Crystal record: SrSb2O4 (C2/m)

SrSb2O4 was built from SrBi2O4 (C2/m) by replacing Bi by Sb.

How was it computed?
r2SCAN+D3(BJ): meta-GGA DFT (our DFT code), gave the structure
HSE06+D3(BJ): hybrid DFT (VASP), at the r2SCAN+D3(BJ) geometry
rVV10: plane-wave DFT (our DFT code), relaxed for itself
HISS+SOC: hybrid DFT (our DFT code), at the r2SCAN+D3(BJ) geometry

Computing times, on virtual CPUs of a shared AMD EPYC server
Method | k-points | One run
r2SCAN+D3(BJ) (our DFT code) | 5×4×5 | 2.1 min on 1 CPU
rVV10 (our DFT code) | 5×4×5 | 57 s on 1 CPU
r2SCAN (VASP) | 5×4×5 | not given
mTASK (VASP) | 5×4×5 | not given
HISS+SOC (our DFT code) | 3×2×3 | 6 min on 4 CPUs
HSE06+D3(BJ) (VASP) | 3×2×3 | not given
One run is the wall time to compute the 14-atom cell from scratch, at fixed geometry with those k-points, plus any analysis of its bands, orbitals and charges, which differs between methods.

HISS is a doubly range-separated hybrid on PBE, with exact exchange only at middle range.

What does the calculation predict?
Property | Method and value
Band gap (eV) | r2SCAN+D3(BJ) gives 3.34, HSE06+D3(BJ) gives 3.97, rVV10 gives 2.82, HISS+SOC gives 4.34
Formation energy (eV/atom) | r2SCAN+D3(BJ) gives −2.044, rVV10 gives −2.008
Volume per atom (Å³) | r2SCAN+D3(BJ) gives 18.06, rVV10 gives 18.37
Bulk modulus (GPa) | rVV10 gives 28
Harmonic-mean electron mass (m_e) | r2SCAN+D3(BJ) gives 0.979, rVV10 gives 0.836
Harmonic-mean hole mass (m_e) | r2SCAN+D3(BJ) gives 1.73, rVV10 gives 1.58

In r2SCAN+D3(BJ) the gap is indirect; the conduction edge is mainly Sb p.

What is known of its stability?
At 0 K, r2SCAN+D3(BJ) finds no imaginary vibration at the zone centre.

Where are the atoms?
Monoclinic, C2/m (No. 12), with a = 19.367 Å, b = 4.160 Å, c = 6.327 Å, β = 97.3°
O 4i (0.0990, 0, 0.185), 4i (0.8068, 0, 0.138), 4i (0.3156, 0, 0.606), 4i (0.4047, 0, 0.036)
Sr 4i (0.2442, 0, 0.252)
Sb 4i (0.0944, 0, 0.860), 4i (0.5876, 0, 0.282)

Sr has 7 O at 2.48 to 2.79 Å; Sb has 4 O at 1.91 to 2.19 Å.